Relaxed structures: Ga5As4P

In Ga5As4P, a fraction x of the Ga atoms was replaced by In. Every composition used one cell of 10 atoms with 5 of these sites, and the atoms and the lattice relaxed.

Ga5As4P (Imm2), relaxed in r2SCAN+D3(BJ) (our DFT code):
{"group": "Imm2", "cell": {"a": 3.958, "b": 19.787, "c": 5.593}, "sites": [["As", "4d", 0, 0.0986, 0.7504], ["As", "4d", 0, 0.3015, 0.7497], ["Ga", "2a", 0, 0, 0.0128], ["Ga", "4d", 0, 0.2002, 0.9969], ["Ga", "4d", 0, 0.4034, 0.9966], ["P", "2b", 0, 0.5, 0.7499]]}

Ga5As4P (Imm2), relaxed in SCAN+rVV10 (VASP):
{"group": "Imm2", "cell": {"a": 3.967, "b": 19.794, "c": 5.609}, "sites": [["As", "4d", 0, 0.0985, 0.2504], ["As", "4d", 0, 0.3012, 0.2497], ["Ga", "2a", 0, 0, 0.9883], ["Ga", "4d", 0, 0.1996, 0.0019], ["Ga", "4d", 0, 0.4032, 0.0036], ["P", "2b", 0, 0.5, 0.2507]]}

Ga5As4P (Imm2), relaxed in HSE06 (our DFT code):
{"group": "Imm2", "cell": {"a": 3.987, "b": 19.937, "c": 5.638}, "sites": [["As", "4d", 0, 0.0985, 0.7504], ["As", "4d", 0, 0.3014, 0.7497], ["Ga", "2a", 0, 0, 0.0128], ["Ga", "4d", 0, 0.2001, 0.9969], ["Ga", "4d", 0, 0.4033, 0.9966], ["P", "2b", 0, 0.5, 0.75]]}

Ga5As4P (Imm2), relaxed in HSEsol (our DFT code):
{"group": "Imm2", "cell": {"a": 3.951, "b": 19.754, "c": 5.584}, "sites": [["As", "4d", 0, 0.0986, 0.7504], ["As", "4d", 0, 0.3015, 0.7496], ["Ga", "2a", 0, 0, 0.0127], ["Ga", "4d", 0, 0.2002, 0.9969], ["Ga", "4d", 0, 0.4033, 0.9967], ["P", "2b", 0, 0.5, 0.7499]]}

In2Ga3As4P (Cm), relaxed in PBEsol (our DFT code):
{"group": "Cm", "cell": {"a": 21.241, "b": 4.078, "c": 5.797, "beta": 105.71}, "sites": [["As", "2a", 0.0986, 0, 0.8736], ["As", "2a", 0.1985, 0.5, 0.434], ["As", "2a", 0.3017, 0, 0.0753], ["As", "2a", 0.4078, 0.5, 0.6425], ["Ga", "2a", 0.2002, 0, 0.1994], ["Ga", "2a", 0.4041, 0, 0.3984], ["Ga", "2a", 0.4988, 0.5, 0.0096], ["In", "2a", 0.0937, 0.5, 0.5906], ["In", "2a", 0.3027, 0.5, 0.7986], ["P", "2a", 0.4937, 0, 0.228]]}

In2Ga3As4P (Cm), relaxed in HSE06 (our DFT code):
{"group": "Cm", "cell": {"a": 21.329, "b": 4.094, "c": 5.823, "beta": 105.72}, "sites": [["As", "2a", 0.0987, 0, 0.8729], ["As", "2a", 0.1986, 0.5, 0.4343], ["As", "2a", 0.3016, 0, 0.0744], ["As", "2a", 0.4075, 0.5, 0.6428], ["Ga", "2a", 0.2002, 0, 0.1994], ["Ga", "2a", 0.404, 0, 0.3982], ["Ga", "2a", 0.4988, 0.5, 0.0089], ["In", "2a", 0.0941, 0.5, 0.5912], ["In", "2a", 0.3026, 0.5, 0.7988], ["P", "2a", 0.494, 0, 0.2292]]}

In3Ga2As4P (Cm), relaxed in r2SCAN (our DFT code):
{"group": "Cm", "cell": {"a": 21.64, "b": 4.149, "c": 5.909, "beta": 105.8}, "sites": [["As", "2a", 0.0927, 0, 0.327], ["As", "2a", 0.2047, 0.5, 0.9395], ["As", "2a", 0.3015, 0, 0.5737], ["As", "2a", 0.4012, 0.5, 0.1335], ["Ga", "2a", 0.3025, 0.5, 0.8057], ["Ga", "2a", 0.4975, 0.5, 0.9869], ["In", "2a", 0.0963, 0.5, 0.5998], ["In", "2a", 0.2009, 0, 0.204], ["In", "2a", 0.403, 0, 0.4075], ["P", "2a", 0.4998, 0, 0.7725]]}

In3Ga2As4P (Cm), relaxed in PBEsol (our DFT code):
{"group": "Cm", "cell": {"a": 21.579, "b": 4.137, "c": 5.889, "beta": 105.79}, "sites": [["As", "2a", 0.0927, 0, 0.327], ["As", "2a", 0.2045, 0.5, 0.9394], ["As", "2a", 0.3015, 0, 0.5735], ["As", "2a", 0.4013, 0.5, 0.134], ["Ga", "2a", 0.3025, 0.5, 0.8057], ["Ga", "2a", 0.4975, 0.5, 0.986], ["In", "2a", 0.0961, 0.5, 0.5999], ["In", "2a", 0.2008, 0, 0.2043], ["In", "2a", 0.4032, 0, 0.4079], ["P", "2a", 0.4998, 0, 0.7724]]}

In3Ga2As4P (Cm), relaxed in r2SCAN+D3(BJ) (our DFT code):
{"group": "Cm", "cell": {"a": 21.537, "b": 4.128, "c": 5.881, "beta": 105.8}, "sites": [["As", "2a", 0.0926, 0, 0.3268], ["As", "2a", 0.2048, 0.5, 0.9395], ["As", "2a", 0.3015, 0, 0.5737], ["As", "2a", 0.4012, 0.5, 0.1334], ["Ga", "2a", 0.3025, 0.5, 0.8056], ["Ga", "2a", 0.4975, 0.5, 0.9865], ["In", "2a", 0.0963, 0.5, 0.6001], ["In", "2a", 0.2008, 0, 0.2043], ["In", "2a", 0.403, 0, 0.4075], ["P", "2a", 0.4998, 0, 0.7727]]}

In3Ga2As4P (Cm), relaxed in HSE06 (our DFT code):
{"group": "Cm", "cell": {"a": 21.661, "b": 4.153, "c": 5.913, "beta": 105.8}, "sites": [["As", "2a", 0.0929, 0, 0.3279], ["As", "2a", 0.2044, 0.5, 0.9399], ["As", "2a", 0.3015, 0, 0.5729], ["As", "2a", 0.4013, 0.5, 0.1343], ["Ga", "2a", 0.3023, 0.5, 0.8056], ["Ga", "2a", 0.4977, 0.5, 0.9869], ["In", "2a", 0.0962, 0.5, 0.5997], ["In", "2a", 0.2009, 0, 0.204], ["In", "2a", 0.403, 0, 0.4076], ["P", "2a", 0.4998, 0, 0.7714]]}

In3Ga2As4P (Cm), relaxed in HSEsol (our DFT code):
{"group": "Cm", "cell": {"a": 21.452, "b": 4.113, "c": 5.854, "beta": 105.8}, "sites": [["As", "2a", 0.0929, 0, 0.3277], ["As", "2a", 0.2045, 0.5, 0.9399], ["As", "2a", 0.3015, 0, 0.573], ["As", "2a", 0.4013, 0.5, 0.1342], ["Ga", "2a", 0.3024, 0.5, 0.8055], ["Ga", "2a", 0.4976, 0.5, 0.9866], ["In", "2a", 0.0963, 0.5, 0.6], ["In", "2a", 0.2008, 0, 0.2042], ["In", "2a", 0.403, 0, 0.4074], ["P", "2a", 0.4998, 0, 0.7717]]}

In4GaAs4P (Imm2), relaxed in HSE06 (our DFT code):
{"group": "Imm2", "cell": {"a": 4.217, "b": 21.2, "c": 5.977}, "sites": [["As", "4d", 0, 0.093, 0.7587], ["As", "4d", 0, 0.3016, 0.7577], ["Ga", "2a", 0, 0, 0.0075], ["In", "4d", 0, 0.1977, 0.9983], ["In", "4d", 0, 0.4064, 0.9953], ["P", "2b", 0, 0.5, 0.7222]]}

In5As4P (Imm2), relaxed in r2SCAN+D3(BJ) (our DFT code):
{"group": "Imm2", "cell": {"a": 4.271, "b": 21.354, "c": 6.036}, "sites": [["As", "4d", 0, 0.0986, 0.7506], ["As", "4d", 0, 0.3014, 0.7498], ["In", "2a", 0, 0, 0.0118], ["In", "4d", 0, 0.2002, 0.9969], ["In", "4d", 0, 0.403, 0.9972], ["P", "2b", 0, 0.5, 0.7492]]}

In5As4P (Imm2), relaxed in SCAN+rVV10 (VASP):
{"group": "Imm2", "cell": {"a": 4.264, "b": 21.347, "c": 6.038}, "sites": [["As", "4d", 0, 0.0984, 0.2497], ["As", "4d", 0, 0.3016, 0.2495], ["In", "2a", 0, 0, 0.988], ["In", "4d", 0, 0.1999, 0.0031], ["In", "4d", 0, 0.4036, 0.0029], ["P", "2b", 0, 0.5, 0.2515]]}

In5As4P (Imm2), relaxed in HSEsol (our DFT code):
{"group": "Imm2", "cell": {"a": 4.248, "b": 21.24, "c": 6.004}, "sites": [["As", "4d", 0, 0.0986, 0.2494], ["As", "4d", 0, 0.3014, 0.2502], ["In", "2a", 0, 0, 0.9882], ["In", "4d", 0, 0.2002, 0.0031], ["In", "4d", 0, 0.403, 0.0028], ["P", "2b", 0, 0.5, 0.2507]]}
